Relaxed structures: ScNbCS

The amount of B in ScNbCS was varied, by putting it in place of one C atom in cells of 28 and 16 atoms. In each cell the atoms and the lattice relaxed.

ScNbCS (R3m), relaxed in PBEsol (Quantum ESPRESSO):
{"group": "R3m", "cell": {"a": 3.306, "c": 17.634}, "sites": [["C", "3a", 0, 0, 0.4971], ["Nb", "3a", 0, 0, 0.7673], ["S", "3a", 0, 0, 0.0034], ["Sc", "3a", 0, 0, 0.2322]]}

B substituting for C in ScNbCS (R3m), 14.3% B, relaxed in PBEsol (Quantum ESPRESSO):
{"group": "R3", "cell": {"a": 8.772, "c": 17.651}, "sites": [["B", "3a", 0, 0, 0.9321], ["C", "9b", 0.0467, 0.8096, 0.5983], ["C", "9b", 0.143, 0.4292, 0.9315], ["Nb", "3a", 0, 0, 0.6615], ["Nb", "9b", 0.048, 0.8099, 0.3283], ["Nb", "9b", 0.1406, 0.4254, 0.6624], ["S", "3a", 0, 0, 0.4252], ["S", "9b", 0.0496, 0.8118, 0.0915], ["S", "9b", 0.1445, 0.4286, 0.4255], ["Sc", "3a", 0, 0, 0.1964], ["Sc", "9b", 0.0491, 0.8048, 0.861], ["Sc", "9b", 0.1419, 0.4286, 0.1963]]}

B substituting for C in ScNbCS (R3m), 25% B, relaxed in PBEsol (Quantum ESPRESSO):
{"group": "R3m", "cell": {"a": 6.643, "c": 17.679}, "sites": [["B", "3a", 0, 0, 0.9969], ["C", "9b", 0.0002, 0.5001, 0.9968], ["Nb", "3a", 0, 0, 0.2669], ["Nb", "9b", 0.0008, 0.5004, 0.2659], ["S", "3a", 0, 0, 0.5031], ["S", "9b", 0.0003, 0.5002, 0.5035], ["Sc", "3a", 0, 0, 0.7318], ["Sc", "9b", 0.1699, 0.3398, 0.0676]]}
